Crystal record: Sr2AuC (Cmcm)

This crystal was built from Sr2AuN (Cmcm) by replacing N by C.

How was it computed?
VASP relaxed the cell in r2SCAN, with PBE PAW potentials (C, Sr_sv, Au), a 520 eV cutoff, Gaussian smearing of 0.1 eV. A copy was also relaxed with PBEsol (VASP) and the machine-learned potential PET-MAD-S 1.6.

Computing times, on virtual CPUs of a shared server
Method | k-points | One run
r2SCAN (VASP) | 9×7×9 | not given
r2SCAN (GPAW) | 9×7×9 | 56 min on 8 CPUs
PBEsol (VASP) | 9×7×9 | not given
PET-MAD-S 1.6 | n/a | under 1 s on 1 CPU
One run is the wall time to compute the 8-atom cell from scratch, at fixed geometry with those k-points, plus any analysis of its bands, orbitals and charges, which differs between methods.

The formation energy's elemental references include diamond-cubic C. The density of states is a broadened average over interpolated bands, and can be 20% or more from the value at the Fermi level itself.

Where are the atoms?
The crystal is orthorhombic (Cmcm). Its primitive cell in fractional coordinates:
a, b, c = 4.067, 5.079, 9.988 Å; α, β, γ = 90°, 78.25°, 90°
C 0.8092 0.25 0.3815
C 0.1908 0.75 0.6185
Sr 0.7899 0.75 0.4202
Sr 0.2101 0.25 0.5798
Sr 0.407 0.25 0.186
Sr 0.593 0.75 0.814
Au 0.9616 0.75 0.0768
Au 0.0384 0.25 0.9232

What does the calculation predict?
Property | Method and value
Formation energy (eV/atom) | PBEsol gives 0.229, PET-MAD-S 1.6 gives 0.139
Volume per atom (Å³) | r2SCAN gives 25.25, PBEsol gives 24.30, PET-MAD-S 1.6 gives 25.00
Density of states at E_F (states/eV per atom) | r2SCAN gives 0.69, PBEsol gives 0.69

It has no band gap in r2SCAN.

What is known of its stability?
At 0 K, PET-MAD-S 1.6 finds almost no stiffness against one strain.